Crystal record: CaMnF6 (R-3m)

This crystal was modelled from SrMnF6 (R-3m) by replacing Sr by Ca.

Method
HSE06: hybrid DFT (our DFT code), gave the structure
G0W0@HSE06: many-body GW (VASP), at the HSE06 geometry
r2SCAN: meta-GGA DFT (our DFT code), relaxed for itself

Computing times, on virtual CPUs of a shared AMD EPYC server
Method | k-points | One run
HSE06 (our DFT code) | 6×6×6 | 69 s on 4 CPUs
r2SCAN (our DFT code) | 6×6×6 | 52 s on 1 CPU
r2SCAN+rVV10 (our DFT code) | 6×6×6 | 30 s on 1 CPU
RS-DDH (VASP) | 3×3×3 | not given
G0W0@HSE06 (VASP) | 2×2×2 | not given
QSGW (VASP) | 2×2×2 | not given
G0W0+BSE (VASP) | 4×4×4 | not given
One run is the wall time to compute the 8-atom cell from scratch, at fixed geometry with those k-points, plus any analysis of its bands, orbitals and charges, which differs between methods. One run of RS-DDH (VASP) leaves out the run for its permittivity. The time of a method with +BSE in its name includes its semilocal bands and screening, but not the run whose gap it borrows.

A machine-learned potential finds that this structure, once disturbed, distorts and gains at least 74 meV per atom. The G0W0@HSE06 gap is rough, as its basis and k-mesh aren't fully converged. The formation energy's elemental references include antiferromagnetic fcc Mn. Bulk CaMnF6 was computed with parallel spins. At its relaxed geometry under PBEsol, the lower of two antiparallel starts ends within 15 meV per magnetic atom, so the true order is left open.

Structure
The crystal is trigonal (R-3m). Its primitive cell in fractional coordinates:
a, b, c = 4.615, 4.615, 4.615 Å; α, β, γ = 99.09°, 99.09°, 99.09°
F 0.7825 0.4317 0.7825
F 0.2175 0.5683 0.2175
F 0.7825 0.7825 0.4317
F 0.2175 0.2175 0.5683
F 0.4317 0.7825 0.7825
F 0.5683 0.2175 0.2175
Mn 0.5 0.5 0.5
Ca 0 0 0

Stability
At 0 K, HSE06 finds it unstable, with imaginary vibration at the zone centre (down to 57i cm⁻¹).

Properties
Property | Method and value
Band gap (eV) | HSE06 gives 5.27, G0W0@HSE06 gives 7.67, r2SCAN gives 3.28
Formation energy (eV/atom) | HSE06 gives −3.017, r2SCAN gives −3.253
Spin moment per atom (μB) | HSE06 gives 0.38, r2SCAN gives 0.38
Volume per atom (Å³) | HSE06 gives 11.77, r2SCAN gives 11.46

QSGW tends to overestimate gaps. The self-consistent QSGW in the program VASP gives a band gap of 8.45 eV. PBEsol+DMFT in the program w2dynamics has no result, as its Monte Carlo chains stayed in different states. Excitons were added by the Bethe-Salpeter equation (G0W0+BSE, in VASP), on r2SCAN bands moved rigidly to the gap of G0W0@HSE06. In tests, such excitons' binding energies lay 10 to 90% above those of published calculations. The ions are held still. In a polar crystal their screening weakens the real binding, at times severalfold if it is well under 1 eV. In a magnet the binding energy is rough, and excitons that flip a spin are left out. The equation's k-mesh and limited bands can put its refractive index 5% off, or 10% near the absorption edge. Too narrow a borrowed gap puts the excitons too low by as much, and an index too high. In G0W0+BSE, the lowest direct exciton's binding energy is 4.54 eV, the lowest bright exciton's energy is 6.22 eV and the mean refractive index at 589 nm is 1.59. The binding energy counts from the smallest direct gap, and that exciton is dark or weak.